Relaxed structures: CaPbMo2O8

One point defect at a time was put into CaPbMo2O8: Mo vacancy (site 2 of 2); Ca-on-Mo antisite (site 2 of 2); Cu interstitial. The perfect cell has 24 atoms. Its lattice was held, and the atoms relaxed.

A neutral Mo vacancy (site 2 of 2) in CaPbMo2O8 (I-4), 24-atom cell, spin-polarized, relaxed in r2SCAN:
23
Lattice="-2.6737 -2.6737 -5.8708 2.6737 2.6737 -5.8708 5.3474 -5.3474 0" pbc="T T T"
O 1.718 -1.395 -9.874
O 4.137 -3.388 -9.682
Mo 5.347 -2.674 -8.645
Pb 2.674 0 -8.597
Pb 2.674 -5.347 -8.292
O 6.283 -4.07 -7.863
O 4.412 -1.278 -7.863
O 4.153 -6.503 -7.762
O 1.194 -4.192 -7.762
O 1.856 -1.223 -6.904
O 3.845 -3.73 -6.85
Mo 2.825 -2.486 -6.005
Mo 2.522 2.486 -6.005
Ca 0.083 -5.191 -5.92
Ca -0.083 -0.156 -5.92
O 6.723 -3.695 -5.006
O 1.639 -3.334 -5.026
O -1.639 -2.014 -5.026
O 3.972 -1.653 -5.006
O 0.956 -1.278 -4.003
O 3.884 -4.633 -3.811
O 4.176 -4.292 -0.979
O 0.818 -1.451 -1.033

A neutral Mo vacancy (site 2 of 2) in CaPbMo2O8 (I-4), 24-atom cell, spin-polarized, relaxed in PBEsol:
23
Lattice="-2.6624 -2.6624 -5.8301 2.6624 2.6624 -5.8301 5.3248 -5.3248 0" pbc="T T T"
O 1.631 -1.322 -9.89
O 4.118 -3.388 -9.591
Pb 2.662 0 -8.622
Mo 5.325 -2.662 -8.544
Pb 2.662 -5.325 -8.202
O 6.279 -4.064 -7.792
O 4.371 -1.261 -7.792
O 4.057 -6.567 -7.579
O 1.268 -4.083 -7.579
O 1.837 -1.229 -6.891
O 3.892 -3.711 -6.818
Mo 2.794 -2.493 -6.005
Mo 2.531 2.493 -6.005
Ca 0.03 -5.173 -5.846
Ca -0.03 -0.151 -5.846
O 6.73 -3.669 -4.98
O 1.611 -3.349 -5.003
O -1.611 -1.976 -5.003
O 3.92 -1.656 -4.98
O 1.031 -1.341 -4.06
O 3.869 -4.599 -3.761
O 0.825 -1.434 -1.061
O 4.096 -4.276 -0.987

A neutral Ca-on-Mo antisite (site 2 of 2) in CaPbMo2O8 (I-4), 24-atom cell, relaxed in r2SCAN:
24
Lattice="-2.6737 -2.6737 -5.8708 2.6737 2.6737 -5.8708 5.3474 -5.3474 0" pbc="T T T"
Ca 2.706 -2.688 -11.71
O 1.728 -1.612 -9.822
O 4.112 -3.516 -9.69
Mo 5.347 -2.674 -8.729
Pb 2.674 -5.347 -8.299
O 6.244 -3.986 -7.869
O 4.451 -1.361 -7.869
O 4.282 -6.345 -7.793
O 1.065 -4.35 -7.793
O 1.682 -1.442 -6.913
O 3.664 -3.756 -6.784
Mo 2.642 -2.552 -5.913
Mo 2.706 2.552 -5.913
Ca 5.315 -5.333 -5.839
O 1.507 -3.554 -4.999
O -1.507 -1.794 -4.999
O 3.738 -1.582 -4.92
O 1.609 1.582 -4.92
O 0.945 -1.062 -3.951
O 3.909 -4.505 -3.82
Pb 0 -2.674 -3.265
Ca 2.674 0 -3.004
O 0.991 -1.232 -1.042
O 4.357 -4.265 -0.913

A neutral Ca-on-Mo antisite (site 2 of 2) in CaPbMo2O8 (I-4), 24-atom cell, relaxed in PBEsol:
24
Lattice="-2.6624 -2.6624 -5.8301 2.6624 2.6624 -5.8301 5.3248 -5.3248 0" pbc="T T T"
O 1.735 -1.55 -9.801
O 4.12 -3.463 -9.543
Mo 5.325 -2.662 -8.528
Pb 2.662 -5.325 -8.27
O 6.27 -4.05 -7.769
O 4.379 -1.275 -7.769
O 4.197 -6.426 -7.709
O 1.128 -4.224 -7.709
O 1.71 -1.37 -6.903
O 3.784 -3.703 -6.797
Mo 2.689 -2.523 -5.935
Mo 2.636 2.523 -5.935
Ca 0.037 -5.265 -5.789
Ca -0.037 -0.06 -5.789
O 1.6 -3.547 -5.036
O -1.6 -1.778 -5.036
O 6.892 -3.741 -4.875
O 3.758 -1.584 -4.875
O 0.928 -1.112 -3.971
O 3.868 -4.525 -3.713
Ca 2.662 0 -3.087
Pb 0 -2.662 -3.047
O 0.952 -1.292 -1.072
O 4.203 -4.284 -0.967

A neutral Cu interstitial in CaPbMo2O8 (I-4), 24-atom cell, spin-polarized, relaxed in r2SCAN:
25
Lattice="-2.6737 -2.6737 -5.8708 2.6737 2.6737 -5.8708 5.3474 -5.3474 0" pbc="T T T"
Ca 2.674 -2.674 -11.702
O 4.057 -3.312 -9.749
O 1.291 -2.035 -9.749
Cu 0 0 -9.301
O 0.766 -4.014 -7.774
O 6.065 -3.973 -7.807
O -0.717 -1.374 -7.807
O 4.582 -1.334 -7.774
O 3.512 -3.924 -6.821
O 1.835 -1.424 -6.821
Mo 2.674 -2.674 -5.879
Ca 0 0 -5.811
O 6.774 -3.517 -5.014
O -1.427 -1.831 -5.014
O 1.433 -3.495 -4.916
O 3.914 -1.853 -4.916
O 3.948 -4.594 -3.906
O 1.399 -0.753 -3.906
Mo 2.67 -5.285 -2.884
Pb 0.14 -2.672 -2.886
Pb 5.208 -2.675 -2.886
Mo 2.677 -0.063 -2.884
O 4.419 -4.001 -1.007
O 0.929 -1.347 -1.007
Mo 0 0 -0.203

A neutral Cu interstitial in CaPbMo2O8 (I-4), 24-atom cell, spin-polarized, relaxed in PBEsol:
25
Lattice="-2.6624 -2.6624 -5.8301 2.6624 2.6624 -5.8301 5.3248 -5.3248 0" pbc="T T T"
Ca 2.662 -2.662 -11.617
O 4.029 -3.339 -9.701
O 1.296 -1.985 -9.701
Cu 0 0 -9.169
O 6.058 -3.979 -7.755
O -0.734 -1.345 -7.755
O 0.763 -4.005 -7.71
O 4.562 -1.32 -7.71
O 3.509 -3.911 -6.779
O 1.816 -1.414 -6.779
Mo 2.662 -2.662 -5.84
Ca 0 0 -5.788
O 6.741 -3.508 -4.96
O -1.416 -1.817 -4.96
O 1.422 -3.5 -4.878
O 3.903 -1.825 -4.878
O 3.947 -4.571 -3.894
O 1.378 -0.754 -3.894
Mo 2.663 -5.268 -2.871
Pb 0.147 -2.692 -2.893
Pb 5.178 -2.632 -2.893
Mo 2.661 -0.057 -2.871
O 4.416 -4.057 -1.017
O 0.909 -1.268 -1.017
Mo 0 0 -0.133
